Crystal record: Hf2NbWO8 (P1)

Hf2NbWO8 was built from HfWO4 (Pc; itself made from HfO2 by substitution) by replacing 50% of the W by Nb in an ordered pattern.

How was it computed?
PBE: plane-wave DFT (VASP), gave the structure
PET-MAD-S 1.6: machine-learned potential, relaxed for itself

Computing times, on virtual CPUs of a shared server
Method | k-points | One run
PBE (VASP) | 7×7×7 | 3.4 min on 8 CPUs
MS2 (VASP) | 7×7×7 | 5.2 min on 16 CPUs
PET-MAD-S 1.6 | n/a | under 1 s on 1 CPU
One run is the wall time to compute the 12-atom cell from scratch, at fixed geometry with those k-points, plus any analysis of its bands, orbitals and charges, which differs between methods.

The density of states is a broadened average over interpolated bands, and can be 20% or more from the value at the Fermi level itself. A review of the runs doubts the density of states, as the average over energy may be far from the value at the Fermi level itself, and can even change the other way.

Where are the atoms?
The crystal is triclinic (P1). Its primitive cell in extended XYZ format, in Å:
12
Lattice="-5.0962 0.0037 0.0156 0.0038 -5.113 0.0099 1.1197 -0.0111 5.1731" pbc="T T T"
O -1.133 -2.545 5.13
O -2.304 -5.114 2.696
O -2.874 -0.022 0.107
O -1.706 -2.569 2.529
O 0.097 -0.417 1.783
O -4.547 -2.96 0.781
O -3.989 -2.141 3.341
O 0.627 -4.714 4.389
Hf -0.659 -1.03 3.666
Hf -1.212 -4.105 1.092
Nb -2.8 -3.581 4.138
W -3.335 -1.527 1.542

What does the calculation predict?
Method | Formation energy (eV/atom) | Volume per atom (Å³) | Bulk modulus (GPa) | Density of states within 0.4 eV of E_F (states/eV per atom)
PBE | −2.761 | 11.24 | n/a | 0.37
PET-MAD-S 1.6 | n/a | 11.04 | 216 | n/a

It has no band gap in PBE, and the states at the Fermi level are mainly W d and Nb d.

What is known of its stability?
At 0 K, PET-MAD-S 1.6 finds no imaginary vibration at the zone centre.